Relaxed structures: Ca2Zn4Ga3Si

In Ca2Zn4Ga3Si, one Zn atom in 12 (site 3 of 3) was replaced by Al, Ag or In. All runs used one cell of 30 atoms, in which the atoms and the lattice relaxed.

Ca2Zn4Ga3Si (P-4m2), relaxed in r2SCAN:
{"group": "P-4m2", "cell": {"a": 4.148, "c": 10.774}, "sites": [["Ca", "2g", 0, 0.5, 0.2501], ["Ga", "1c", 0.5, 0.5, 0.5], ["Ga", "2g", 0, 0.5, 0.8637], ["Si", "1d", 0, 0, 0.5], ["Zn", "1a", 0, 0, 0], ["Zn", "1b", 0.5, 0.5, 0], ["Zn", "2g", 0, 0.5, 0.6364]]}

Ca2Zn4Ga3Si (started in P-4m2), relaxed in HSE06:
{"group": "C222", "cell": {"a": 5.906, "b": 5.908, "c": 10.969}, "sites": [["Ca", "4k", 0.25, 0.25, 0.2506], ["Ga", "2c", 0, 0.5, 0.5], ["Ga", "4k", 0.25, 0.25, 0.8627], ["Si", "2d", 0, 0, 0.5], ["Zn", "2a", 0, 0, 0], ["Zn", "2b", 0, 0.5, 0], ["Zn", "4k", 0.25, 0.25, 0.6371]]}

Al substituting for Zn (site 3 of 3) in Ca2Zn4Ga3Si (P-4m2), 1 in 12, relaxed in r2SCAN:
30
Lattice="4.1764 -4.1752 0 4.1623 8.3363 0 0 0 10.7501" pbc="T T T"
Zn 4.172 -0.005 0.011
Zn 2.083 2.083 0.012
Zn 6.268 2.083 0
Zn 4.171 4.18 -0.001
Zn 6.237 6.244 0
Zn 4.158 8.322 -0.001
Ga 2.083 -0.008 1.464
Ga 2.084 4.173 1.464
Ga 6.253 4.163 1.466
Ca 4.175 -2.091 2.672
Ca 4.168 2.081 2.672
Ca 4.165 6.251 2.729
Zn 2.1 0.01 3.912
Zn 6.243 -0.02 3.912
Zn 6.253 4.163 3.908
Si 4.185 -4.102 5.354
Ga 2.181 -2.081 5.351
Si 4.172 -0.005 5.384
Ga 2.083 2.083 5.379
Ga 6.162 2.072 5.351
Si 4.159 4.093 5.354
Al 4.165 6.251 6.745
Zn 4.206 -2.069 6.872
Zn 4.137 2.06 6.872
Ca 2.1 0.005 8.081
Ca 6.243 -0.014 8.081
Ca 6.253 4.163 8.071
Ga 4.175 -2.09 9.31
Ga 4.168 2.08 9.31
Ga 4.165 6.251 9.268

Al substituting for Zn (site 3 of 3) in Ca2Zn4Ga3Si (P-4m2), 1 in 12, relaxed in PBEsol:
30
Lattice="4.154 -4.1499 0 4.136 8.2817 0 0 0 10.6834" pbc="T T T"
Zn 4.148 -0.006 0.008
Zn 2.071 2.069 0.011
Zn 6.227 2.067 0.001
Zn 4.145 4.148 0.003
Zn 6.205 6.202 0.001
Zn 4.133 8.272 0.003
Ga 2.072 -0.008 1.456
Ga 6.224 -0.004 1.456
Ga 6.216 4.135 1.459
Ca 4.153 -2.079 2.661
Ca 4.143 2.067 2.661
Ca 4.139 6.21 2.71
Zn 2.088 0.01 3.883
Zn 6.208 -0.022 3.883
Zn 6.216 4.135 3.881
Si 4.161 -4.083 5.315
Ga 2.161 -2.069 5.316
Si 4.148 -0.006 5.349
Ga 2.071 2.069 5.347
Ga 6.135 2.057 5.316
Si 4.135 4.071 5.315
Al 4.139 6.21 6.72
Zn 4.179 -2.061 6.829
Zn 4.117 2.048 6.829
Ca 2.088 0.004 8.025
Ca 6.208 -0.016 8.025
Ca 6.216 4.135 8.018
Ga 4.153 -2.079 9.248
Ga 4.143 2.067 9.248
Ga 4.139 6.21 9.222

Al substituting for Zn (site 3 of 3) in Ca2Zn4Ga3Si (P-4m2), 1 in 12, relaxed in HSE06:
30
Lattice="4.2091 -4.203 0 4.19 8.3869 0 0 0 10.9301" pbc="T T T"
Zn 4.203 -0.006 0.009
Zn 2.098 2.095 0.011
Ga 2.098 -0.01 1.498
Ga 2.098 4.2 1.498
Ga 6.298 4.187 1.502
Ca 4.209 -2.105 2.726
Ca 4.197 2.092 2.726
Ca 4.193 6.289 2.778
Zn 2.114 0.007 3.973
Zn 6.291 -0.019 3.973
Zn 6.298 4.187 3.968
Ga 2.191 -2.098 5.448
Ga 6.214 2.085 5.448
Si 4.215 -4.15 5.452
Si 4.203 -0.006 5.476
Ga 2.098 2.095 5.47
Si 4.191 4.137 5.452
Al 4.193 6.289 6.866
Zn 4.239 -2.09 6.991
Zn 4.166 2.077 6.991
Ca 2.116 0 8.207
Ca 6.289 -0.013 8.207
Ca 6.298 4.187 8.196
Ga 4.193 6.289 9.404
Ga 4.209 -2.106 9.453
Ga 4.197 2.093 9.453
Zn 6.315 2.095 10.925
Zn 4.201 4.207 10.928
Zn 6.28 6.279 10.925
Zn 4.185 8.37 10.928

Al substituting for Zn (site 3 of 3) in Ca2Zn4Ga3Si (P-4m2), 1 in 12, relaxed in HISS:
30
Lattice="4.1296 -4.1039 0 4.1425 8.2207 0 0 0 11.1479" pbc="T T T"
Zn 4.134 0.004 0.01
Zn 2.069 2.056 0.004
Zn 4.141 4.116 0.004
Zn 4.14 8.217 0.004
Ga 2.065 -0.005 1.546
Ga 6.203 0.013 1.546
Ga 6.205 4.115 1.549
Ca 4.135 -2.049 2.767
Ca 4.132 2.058 2.767
Ca 4.14 6.167 2.802
Zn 2.078 0.01 4.024
Zn 6.19 -0.002 4.024
Zn 6.205 4.115 4.024
Si 4.137 -4.057 5.557
Ga 2.146 -2.048 5.565
Si 4.134 0.004 5.578
Ga 2.069 2.056 5.586
Ga 6.122 2.056 5.565
Si 4.131 4.065 5.557
Al 4.14 6.167 7.039
Zn 4.159 -2.039 7.15
Zn 4.109 2.047 7.15
Ca 2.087 0.01 8.39
Ca 6.181 -0.001 8.39
Ca 6.205 4.115 8.388
Ga 4.139 -2.049 9.611
Ga 4.129 2.058 9.611
Ga 4.14 6.167 9.59
Zn 6.204 2.066 11.136
Zn 6.206 6.164 11.136

Ag substituting for Zn (site 3 of 3) in Ca2Zn4Ga3Si (P-4m2), 1 in 12, relaxed in r2SCAN:
30
Lattice="4.1471 -4.1614 0 4.1367 8.3124 0 0 0 10.8411" pbc="T T T"
Zn 2.077 -2.074 0.012
Zn 0.006 0.005 0.007
Zn 4.144 -0.003 0.011
Zn 2.07 2.077 0.018
Zn 6.21 2.067 0.012
Zn 4.134 4.149 0.007
Ga 2.069 -0.003 1.486
Ga 2.071 4.157 1.486
Ga 6.212 4.153 1.463
Ca 4.146 -2.083 2.695
Ca 4.142 2.076 2.695
Ca 4.138 6.233 2.731
Zn 2.068 0.003 3.942
Zn 2.073 4.151 3.942
Zn 6.212 4.153 3.904
Si 4.13 -4.073 5.398
Ga 2.169 -2.094 5.379
Si 4.144 -0.003 5.428
Ga 2.07 2.077 5.423
Ga 6.118 2.087 5.379
Si 4.157 4.066 5.398
Ag 4.138 6.233 6.817
Zn 4.165 -2.056 6.93
Zn 4.123 2.049 6.93
Ca 2.064 -0.002 8.152
Ca 2.076 4.156 8.152
Ca 6.212 4.153 8.156
Ga 4.149 -2.079 9.38
Ga 4.138 2.072 9.38
Ga 4.138 6.233 9.381

Ag substituting for Zn (site 3 of 3) in Ca2Zn4Ga3Si (P-4m2), 1 in 12, relaxed in PBEsol:
30
Lattice="4.1136 -4.1303 0 4.1072 8.2542 0 0 0 10.7907" pbc="T T T"
Zn 2.057 -2.058 0.015
Zn 0.007 0.002 0.007
Zn 4.112 -0.002 0.007
Zn 2.055 2.063 0.015
Zn 6.166 2.054 0.015
Zn 4.103 4.124 0.007
Ga 2.055 0 1.482
Ga 2.054 4.126 1.482
Ga 6.165 4.125 1.461
Ca 4.111 -2.068 2.687
Ca 4.112 2.063 2.687
Ca 4.108 6.19 2.717
Zn 2.055 0.009 3.916
Zn 2.055 4.117 3.916
Zn 6.165 4.125 3.885
Si 4.102 -4.059 5.375
Ga 2.138 -2.072 5.35
Si 4.112 -0.002 5.404
Ga 2.055 2.063 5.4
Ga 6.085 2.068 5.35
Si 4.121 4.054 5.375
Ag 4.108 6.19 6.798
Zn 4.126 -2.045 6.9
Zn 4.097 2.041 6.9
Ca 2.051 0.001 8.113
Ca 2.058 4.125 8.113
Ca 6.165 4.125 8.118
Ga 4.113 -2.066 9.333
Ga 4.11 2.061 9.333
Ga 4.108 6.19 9.329

Ag substituting for Zn (site 3 of 3) in Ca2Zn4Ga3Si (P-4m2), 1 in 12, relaxed in HSE06:
30
Lattice="4.155 -4.1838 0 4.1583 8.3709 0 0 0 11.0671" pbc="T T T"
Zn 2.08 -2.082 0.017
Zn 0.01 0.003 0.002
Zn 4.156 0.001 0.004
Zn 2.079 2.093 0.022
Zn 6.233 2.084 0.017
Zn 4.147 4.183 0.002
Ga 2.079 0.002 1.535
Ga 6.233 0 1.535
Ga 6.235 4.187 1.506
Ca 4.155 -2.095 2.762
Ca 4.157 2.097 2.762
Ca 4.158 6.278 2.784
Zn 2.075 0.004 4.016
Zn 2.082 4.182 4.016
Zn 6.235 4.187 3.98
Si 4.138 -4.1 5.516
Ga 2.169 -2.104 5.494
Si 4.156 0.001 5.544
Ga 2.079 2.093 5.529
Ga 6.143 2.106 5.494
Si 4.174 4.102 5.516
Ag 4.158 6.278 6.968
Zn 4.175 -2.066 7.084
Zn 4.138 2.068 7.084
Ca 2.068 -0.003 8.315
Ca 2.089 4.189 8.315
Ca 6.235 4.187 8.312
Ga 4.157 -2.09 9.56
Ga 4.155 2.092 9.56
Ga 4.158 6.278 9.554

Ag substituting for Zn (site 3 of 3) in Ca2Zn4Ga3Si (P-4m2), 1 in 12, relaxed in HISS:
30
Lattice="4.1199 -4.1472 0 4.1363 8.3106 0 0 0 11.0907" pbc="T T T"
Zn 2.067 -2.06 0.02
Zn 0.014 0.007 0.006
Zn 4.125 0.005 0.002
Zn 2.065 2.079 0.019
Zn 6.184 2.071 0.02
Zn 4.117 4.151 0.006
Ga 2.069 0.008 1.544
Ga 6.182 0.003 1.544
Ga 6.194 4.161 1.514
Ca 4.121 -2.077 2.763
Ca 4.129 2.088 2.763
Ca 4.134 6.234 2.783
Zn 2.064 0.008 4.017
Zn 2.067 4.15 4.017
Zn 6.194 4.161 3.989
Si 4.11 -4.056 5.522
Ga 2.16 -2.08 5.503
Ga 2.065 2.079 5.541
Ga 6.091 2.091 5.503
Si 4.141 4.067 5.522
Si 4.125 0.005 5.555
Ag 4.134 6.234 6.986
Zn 4.14 -2.046 7.104
Zn 4.11 2.057 7.104
Ca 2.051 -0.003 8.339
Ca 2.08 4.161 8.339
Ca 6.194 4.161 8.336
Ga 4.124 -2.069 9.573
Ga 4.126 2.08 9.573
Ga 4.134 6.234 9.581

In substituting for Zn (site 3 of 3) in Ca2Zn4Ga3Si (P-4m2), 1 in 12, relaxed in r2SCAN:
30
Lattice="4.1825 -4.1948 0 4.1766 8.3838 0 0 0 10.851" pbc="T T T"
Zn 4.187 -4.163 0.021
Zn 2.123 -2.094 0.028
Zn 4.181 -0.002 0
Zn 2.089 2.095 0.005
Zn 6.238 2.09 0.028
Zn 4.174 4.159 0.021
Ga 2.095 0.002 1.475
Ga 6.266 -0.006 1.475
Ga 6.269 4.19 1.479
Ca 4.181 -2.098 2.656
Ca 4.18 2.094 2.656
Ca 4.178 6.287 2.754
Zn 2.119 0.038 3.926
Zn 6.242 -0.042 3.926
Zn 6.269 4.19 3.924
Si 4.204 -4.007 5.342
Ga 2.276 -2.069 5.326
Ga 6.085 2.065 5.326
Si 4.158 4.003 5.342
Si 4.181 -0.002 5.44
Ga 2.089 2.095 5.436
In 4.178 6.287 6.835
Zn 4.217 -2.065 6.952
Zn 4.144 2.061 6.952
Ca 2.114 0.019 8.193
Ca 6.247 -0.023 8.193
Ca 6.269 4.19 8.228
Ga 4.185 -2.093 9.389
Ga 4.176 2.089 9.389
Ga 4.178 6.287 9.495

In substituting for Zn (site 3 of 3) in Ca2Zn4Ga3Si (P-4m2), 1 in 12, relaxed in PBEsol:
30
Lattice="4.1605 -4.1711 0 4.1473 8.3291 0 0 0 10.7746" pbc="T T T"
Zn 4.164 -4.131 0.024
Zn 2.12 -2.082 0.03
Zn 4.156 -0.004 -0.001
Zn 2.076 2.081 0.002
Zn 6.192 2.074 0.03
Zn 4.148 4.122 0.024
Ga 2.082 0.001 1.465
Ga 6.23 -0.01 1.465
Ga 6.23 4.16 1.471
Ca 4.159 -2.086 2.648
Ca 4.153 2.077 2.648
Ca 4.15 6.246 2.732
Zn 2.107 0.038 3.895
Zn 6.206 -0.047 3.895
Zn 6.23 4.16 3.895
Si 4.178 -4.006 5.3
Ga 2.238 -2.059 5.285
Ga 6.074 2.051 5.285
Si 4.134 3.998 5.3
Si 4.156 -0.004 5.398
Ga 2.076 2.081 5.399
In 4.15 6.246 6.813
Zn 4.184 -2.062 6.897
Zn 4.129 2.053 6.897
Ca 2.103 0.021 8.127
Ca 6.209 -0.029 8.127
Ca 6.23 4.16 8.169
Ga 4.163 -2.081 9.316
Ga 4.149 2.072 9.316
Ga 4.15 6.246 9.445

In substituting for Zn (site 3 of 3) in Ca2Zn4Ga3Si (P-4m2), 1 in 12, relaxed in HSE06:
30
Lattice="4.2087 -4.2222 0 4.1987 8.4343 0 0 0 11.0453" pbc="T T T"
Zn 4.211 -4.196 0.018
Zn 2.131 -2.111 0.025
Zn 4.205 -0.003 -0.001
Zn 2.101 2.108 0.007
Zn 6.28 2.104 0.025
Zn 4.199 4.189 0.018
Ga 2.106 -0.002 1.51
Ga 6.305 -0.005 1.51
Ga 6.305 4.214 1.518
Ca 4.206 -2.115 2.709
Ca 4.204 2.108 2.709
Ca 4.2 6.325 2.8
Zn 2.131 0.034 3.986
Zn 6.28 -0.041 3.986
Zn 6.305 4.214 3.987
Si 4.228 -4.043 5.447
Ga 2.29 -2.082 5.428
Ga 6.12 2.076 5.428
Si 4.182 4.037 5.447
Si 4.205 -0.003 5.54
Ga 2.101 2.108 5.528
In 4.2 6.325 6.951
Zn 4.248 -2.083 7.088
Zn 4.163 2.076 7.088
Ca 2.127 0.015 8.347
Ca 6.284 -0.022 8.347
Ca 6.305 4.214 8.366
Ga 4.21 -2.109 9.548
Ga 4.201 2.102 9.548
Ga 4.2 6.325 9.633

In substituting for Zn (site 3 of 3) in Ca2Zn4Ga3Si (P-4m2), 1 in 12, relaxed in HISS:
30
Lattice="4.1465 -4.1322 0 4.1599 8.2779 0 0 0 11.2217" pbc="T T T"
Zn 4.157 -4.103 0.024
Zn 2.104 -2.058 0.015
Zn 4.151 0.004 0.004
Zn 6.198 2.067 0.015
Zn 4.145 4.111 0.024
Ga 6.231 4.143 1.546
Ga 2.084 0.009 1.554
Ga 6.218 0 1.554
Ca 4.145 -2.069 2.752
Ca 4.157 2.078 2.752
Ca 4.158 6.21 2.811
Zn 2.103 0.037 4.032
Zn 6.199 -0.028 4.032
Zn 6.231 4.143 4.019
Si 4.16 -3.969 5.526
Ga 2.259 -2.045 5.527
Ga 6.043 2.054 5.527
Si 4.142 3.978 5.526
Si 4.151 0.004 5.623
Ga 2.078 2.071 5.628
In 4.158 6.21 7.084
Zn 4.184 -2.043 7.214
Zn 4.118 2.052 7.214
Ca 2.104 0.02 8.496
Ca 6.198 -0.011 8.496
Ca 6.231 4.143 8.54
Ga 4.155 -2.062 9.679
Ga 4.147 2.071 9.679
Ga 4.158 6.21 9.769
Zn 2.078 2.071 11.219
